Relaxed structures: InAs

One point defect at a time was put into strained InAs: In vacancy; As-on-In antisite; In interstitial. The perfect cell has 36 atoms. Its lattice was held, and the atoms relaxed.

InAs (P63mc), under -3% of biaxial strain in the (0001) plane, relaxed in PBE (VASP):
{"group": "P6_3mc", "cell": {"a": 4.226, "c": 7.304}, "sites": [["As", "2b", "1/3", "2/3", 0.1293], ["In", "2b", "1/3", "2/3", 0.4951]]}

A neutral In vacancy in InAs (P63mc), under -3% of biaxial strain in the (0001) plane, 36-atom cell, relaxed in PBE (VASP):
{"group": "R3m", "cell": {"a": 12.678, "c": 21.912}, "sites": [["As", "3a", 0, 0, 0.1624], ["As", "3a", 0, 0, 0.5145], ["As", "3a", 0, 0, 0.843], ["As", "9b", 0.1836, 0.0918, 0.0162], ["As", "9b", 0.2208, 0.4415, 0.3453], ["As", "9b", 0.222, 0.111, 0.346], ["As", "18c", 0.0012, 0.3373, 0.5127], ["In", "3a", 0, 0, 0.3935], ["In", "3a", 0, 0, 0.7214], ["In", "9b", 0.207, 0.1035, 0.2231], ["In", "9b", 0.2194, 0.1097, 0.8951], ["In", "9b", 0.2203, 0.4405, 0.2229], ["In", "18c", 0.0112, 0.3413, 0.7231]]}

A neutral As-on-In antisite in InAs (P63mc), under -3% of biaxial strain in the (0001) plane, 36-atom cell, relaxed in PBE (VASP):
{"group": "R3m", "cell": {"a": 12.678, "c": 21.912}, "sites": [["As", "3a", 0, 0, 0.054], ["As", "3a", 0, 0, 0.1818], ["As", "3a", 0, 0, 0.5145], ["As", "3a", 0, 0, 0.842], ["As", "9b", 0.2144, 0.1072, 0.0086], ["As", "9b", 0.2209, 0.4418, 0.3461], ["As", "9b", 0.2222, 0.4444, 0.0153], ["As", "18c", 0.0036, 0.3359, 0.8464], ["In", "3a", 0, 0, 0.393], ["In", "3a", 0, 0, 0.7203], ["In", "9b", 0.2189, 0.1094, 0.2274], ["In", "9b", 0.2216, 0.4432, 0.224], ["In", "9b", 0.2219, 0.1109, 0.8861], ["In", "18c", 0.004, 0.3367, 0.7245]]}

A neutral In interstitial in InAs (P63mc), under -3% of biaxial strain in the (0001) plane, 36-atom cell, relaxed in PBE (VASP):
{"group": "R3m", "cell": {"a": 12.678, "c": 21.912}, "sites": [["As", "9b", 0.1047, 0.2095, 0.4525], ["As", "9b", 0.1089, 0.2177, 0.7944], ["As", "9b", 0.1097, 0.5549, 0.7901], ["As", "9b", 0.2171, 0.4342, 0.626], ["As", "9b", 0.221, 0.1105, 0.6246], ["As", "9b", 0.2222, 0.4444, 0.9539], ["In", "3a", 0, 0, 0.8983], ["In", "9b", 0.1066, 0.5533, 0.669], ["In", "9b", 0.1073, 0.2145, 0.6737], ["In", "9b", 0.1103, 0.2207, 0.3309], ["In", "9b", 0.2118, 0.4236, 0.4998], ["In", "9b", 0.2219, 0.4437, 0.1697], ["In", "9b", 0.2219, 0.4438, 0.8323]]}
